Relaxed structures: HfW2TiO8

The amount of H in HfW2TiO8 was varied, by putting it in place of one O atom (site 1 of 4) in cells of 24 and 12 atoms. In each cell the atoms and the lattice relaxed.

H substituting for O (site 1 of 4) in HfW2TiO8 (Cmm2), 6.25% H, relaxed in r2SCAN (VASP):
24
Lattice="0 -6.8145 -0.0361 -6.8631 0 0 3.4315 -3.4415 -5.8504" pbc="T T T"
Ti -3.432 -6.875 -5.847
O -1.477 -6.783 -5.829
O 1.477 -6.783 -5.829
O -1.995 -3.522 -5.763
Ti 0 -3.467 -5.757
O 1.995 -3.522 -5.763
W 0 -6.845 -4.492
O -3.432 -8.297 -4.392
W -3.432 -3.381 -4.361
O 0 -8.755 -4.308
H -3.432 -5.409 -4.339
O 0 -4.949 -4.274
O -1.514 -6.768 -3.11
O 1.514 -6.768 -3.11
O -4.923 -3.448 -3.067
O -1.94 -3.448 -3.067
W -3.432 -6.751 -3.006
W 0 -3.455 -2.982
Hf 0 -6.855 -1.459
O 0 -4.801 -1.465
Hf -3.432 -3.401 -1.471
O 0 -2.082 -1.504
O -3.432 -1.326 -1.506
O -3.432 -5.486 -1.436

H substituting for O (site 1 of 4) in HfW2TiO8 (Cmm2), 6.25% H, relaxed in PBEsol (VASP):
24
Lattice="0 -6.797 -0.0375 -6.8452 0 0 3.4226 -3.4339 -5.8292" pbc="T T T"
O -1.47 -6.781 -5.795
O 1.47 -6.781 -5.795
Ti 0 -3.465 -5.767
O -1.982 -3.499 -5.734
O 1.982 -3.499 -5.734
W 0 -6.825 -4.462
H -3.423 -5.418 -4.358
O 0 -8.752 -4.295
O -3.423 -8.266 -4.335
O 0 -4.91 -4.262
W -3.423 -3.378 -4.35
O -1.495 -6.743 -3.106
O 1.495 -6.743 -3.106
O -4.907 -3.437 -3.056
O -1.938 -3.437 -3.056
W -3.423 -6.729 -2.995
W 0 -3.443 -2.959
O 0 -4.796 -1.465
Hf -3.423 -3.398 -1.474
O 0 -2.072 -1.499
O -3.423 -1.326 -1.502
Hf 0 -6.838 -1.447
O -3.423 -5.473 -1.424
Ti 0 -3.434 -0.028

H substituting for O (site 1 of 4) in HfW2TiO8 (Cmm2), 12.5% H, relaxed in r2SCAN (VASP) (doubtful: two programs disagree under PBEsol):
12
Lattice="-3.4344 -3.3923 -0.0404 3.4344 -3.3923 -0.0404 0 0.076 5.823" pbc="T T T"
O -1.991 -3.421 0.044
O 1.991 -3.421 0.044
W 0 -6.734 1.407
O 0 -4.812 1.465
H 0 -1.98 1.461
O -1.921 -3.279 2.72
O 1.921 -3.279 2.72
W 0 -3.27 2.818
O 0 -4.701 4.288
O 0 -2.006 4.415
Hf 0 0.03 4.383
Ti 0 -3.415 5.778

H substituting for O (site 1 of 4) in HfW2TiO8 (Cmm2), 12.5% H, relaxed in PBEsol (VASP) (doubtful: two programs disagree under PBEsol):
12
Lattice="-3.4254 -3.3809 -0.0367 3.4254 -3.3809 -0.0367 0 0.0697 5.7998" pbc="T T T"
O -1.982 -3.407 0.054
O 1.982 -3.407 0.054
W 0 -6.714 1.407
H 0 -1.99 1.431
O 0 -4.783 1.48
O -1.92 -3.266 2.71
O 1.92 -3.266 2.71
W 0 -3.251 2.824
O 0 -4.694 4.261
O 0 -2.003 4.42
Hf 0 0.02 4.367
Ti 0 -3.426 5.742
